Relaxed structures: Ti5Mo2C7

The amount of Si in Ti5Mo2C7 was varied, by putting it in place of one C atom (site 4 of 4) in cells of 42 and 14 atoms. In each cell the atoms and the lattice relaxed.

Si substituting for C (site 4 of 4) in Ti5Mo2C7 (R-3m), 4.76% Si, relaxed in r2SCAN:
42
Lattice="4.6231 -2.6691 -0.0006 4.623 2.669 -0.0003 -1.5428 0.8907 17.7533" pbc="T T T"
C 1.541 -0.89 1.269
C 4.623 -0.89 1.268
Si 3.082 1.779 1.263
Ti 3.082 -1.647 2.645
Ti 1.426 0.823 2.645
Ti 4.738 0.823 2.644
C 3.082 0.018 3.866
C 6.18 -0.009 3.866
C 4.608 2.66 3.866
Ti 1.541 -0.89 5.137
Ti 4.623 -0.89 5.137
Ti 3.082 1.779 5.12
C 1.544 0.89 6.363
C 4.622 0.89 6.362
C 7.706 0.886 6.362
Mo 3.087 0.005 7.585
Mo 6.174 -0.006 7.583
Mo 4.621 2.662 7.585
C 1.54 -0.889 8.891
C 4.622 -0.89 8.891
C 3.081 1.78 8.892
Mo 3.076 -1.768 10.204
Mo 1.528 0.889 10.205
Mo 4.622 0.89 10.204
C -0.003 0.002 11.42
C 3.079 0.001 11.42
C 6.16 0.002 11.42
Ti 4.622 -0.888 12.665
Ti 3.08 1.781 12.66
Ti 6.162 1.779 12.665
C 1.539 0.893 13.913
C 4.623 0.89 13.913
C 7.701 0.89 13.913
Ti -0.002 0.001 15.145
Ti 3.081 0.001 15.145
Ti 6.163 0.001 15.154
C 4.633 -0.882 16.415
C 3.068 1.787 16.415
C 6.162 1.766 16.415
Ti 3.193 -1.713 17.633
Ti 1.54 0.76 17.633
Ti 4.509 0.955 17.633

Si substituting for C (site 4 of 4) in Ti5Mo2C7 (R-3m), 4.76% Si, relaxed in PBEsol:
42
Lattice="4.5876 -2.6487 0.0008 4.5877 2.6488 0.0004 -1.5268 0.8815 17.618" pbc="T T T"
C 1.529 -0.883 1.259
C 4.588 -0.883 1.259
Si 3.059 1.766 1.255
Ti 3.059 -1.627 2.629
Ti 1.41 0.813 2.629
Ti 4.708 0.813 2.629
C 3.059 0.021 3.836
C 6.137 -0.011 3.836
C 4.569 2.638 3.836
Ti 1.53 -0.883 5.099
Ti 4.588 -0.883 5.099
Ti 3.059 1.766 5.089
C 1.533 0.884 6.31
C 4.586 0.884 6.312
C 7.647 0.879 6.311
Mo 0.003 0.005 7.527
Mo 3.056 -0.005 7.527
Mo 6.115 0.001 7.525
C 1.53 -0.883 8.825
C 4.588 -0.883 8.825
C 3.061 1.765 8.822
Mo 1.533 0.887 10.127
Mo 4.59 0.882 10.126
Mo 7.645 0.878 10.128
C 0.002 0 11.338
C 3.06 -0.001 11.338
C 6.118 -0.001 11.341
Ti 4.59 -0.884 12.568
Ti 3.06 1.765 12.569
Ti 6.119 1.764 12.568
C 1.531 0.884 13.808
C 4.591 0.881 13.808
C 7.646 0.88 13.809
Ti 0.002 -0.001 15.03
Ti 3.061 -0.001 15.03
Ti 6.119 -0.001 15.04
C 4.606 -0.875 16.292
C 6.119 1.746 16.292
C 3.044 1.774 16.291
Ti 3.179 -1.699 17.496
Ti 1.532 0.746 17.496
Ti 4.473 0.949 17.496

Si substituting for C (site 4 of 4) in Ti5Mo2C7 (R-3m), 4.76% Si, relaxed in HSE06:
42
Lattice="4.5926 -2.6515 -0.0005 4.5925 2.6513 -0.0003 -1.5324 0.8847 17.6581" pbc="T T T"
C 1.531 -0.884 1.263
C 4.593 -0.884 1.263
Si 3.062 1.767 1.258
Ti 3.062 -1.638 2.635
Ti 1.418 0.819 2.635
Ti 4.705 0.819 2.635
C 3.062 0.019 3.847
C 6.14 -0.01 3.847
C 4.576 2.642 3.847
Ti 1.531 -0.884 5.116
Ti 4.593 -0.884 5.116
Ti 3.062 1.767 5.102
C 1.533 0.884 6.326
C 4.592 0.884 6.329
C 7.655 0.882 6.326
Mo 3.061 0.003 7.545
Mo 6.135 -0.007 7.544
Mo 4.589 2.65 7.545
C 4.592 -0.883 8.843
C 3.062 1.768 8.846
C 6.122 1.768 8.843
Mo 3.058 -1.757 10.149
Mo 1.52 0.882 10.149
Mo 4.592 0.884 10.149
C -0.002 0.002 11.361
C 3.059 0.001 11.361
C 6.12 0.002 11.359
Ti 1.529 -0.883 12.59
Ti 4.591 -0.883 12.589
Ti 3.06 1.769 12.584
C 1.529 0.886 13.837
C 4.593 0.884 13.837
C 7.651 0.884 13.837
Ti -0.001 0.001 15.061
Ti 3.06 0.001 15.06
Ti 6.122 0 15.066
C 4.603 -0.876 16.326
C 3.048 1.775 16.326
C 6.122 1.754 16.326
Ti 3.171 -1.703 17.538
Ti 1.53 0.757 17.538
Ti 4.481 0.948 17.538

Si substituting for C (site 4 of 4) in Ti5Mo2C7 (R-3m), 14.3% Si, relaxed in r2SCAN:
14
Lattice="-3.0677 0 0 1.5339 -2.6567 0 1.5339 0.8856 18.9297" pbc="T T T"
Si -1.534 -0.886 1.35
Ti 0 -1.771 3.406
C 0 0 4.492
Ti -1.534 -0.886 5.827
C 0 -1.771 7.029
Mo 0 0 8.24
C 1.534 -0.886 9.55
Mo 0 -1.771 10.863
C 0 0 12.088
Ti 1.534 -0.886 13.351
C 0 -1.771 14.589
Ti 0 0 15.816
C 1.534 -0.886 17.134
Ti 0 -1.771 18.237

Si substituting for C (site 4 of 4) in Ti5Mo2C7 (R-3m), 14.3% Si, relaxed in PBEsol:
14
Lattice="-3.0439 0 0 1.5219 -2.6361 0 1.5219 0.8787 18.8145" pbc="T T T"
Si -1.522 -0.879 1.341
Ti 0 -1.757 3.387
C 0 0 4.478
Ti -1.522 -0.879 5.788
C 0 -1.757 6.991
Mo 0 0 8.2
C 1.522 -0.879 9.494
Mo 0 -1.757 10.791
C 0 0 12.017
Ti 1.522 -0.879 13.273
C 0 -1.757 14.495
Ti 0 0 15.719
C 1.522 -0.879 17.017
Ti 0 -1.757 18.12

Si substituting for C (site 4 of 4) in Ti5Mo2C7 (R-3m), 14.3% Si, relaxed in HSE06:
14
Lattice="-3.0476 0 0 1.5238 -2.6393 0 1.5238 0.8798 18.8221" pbc="T T T"
Si -1.524 -0.88 1.343
Ti 0 -1.76 3.392
C 0 0 4.467
Ti -1.524 -0.88 5.804
C 0 -1.76 6.99
Mo 0 0 8.194
C 1.524 -0.88 9.494
Mo 0 -1.76 10.8
C 0 0 12.019
Ti 1.524 -0.88 13.267
C 0 -1.76 14.504
Ti 0 0 15.723
C 1.524 -0.88 17.034
Ti 0 -1.76 18.135
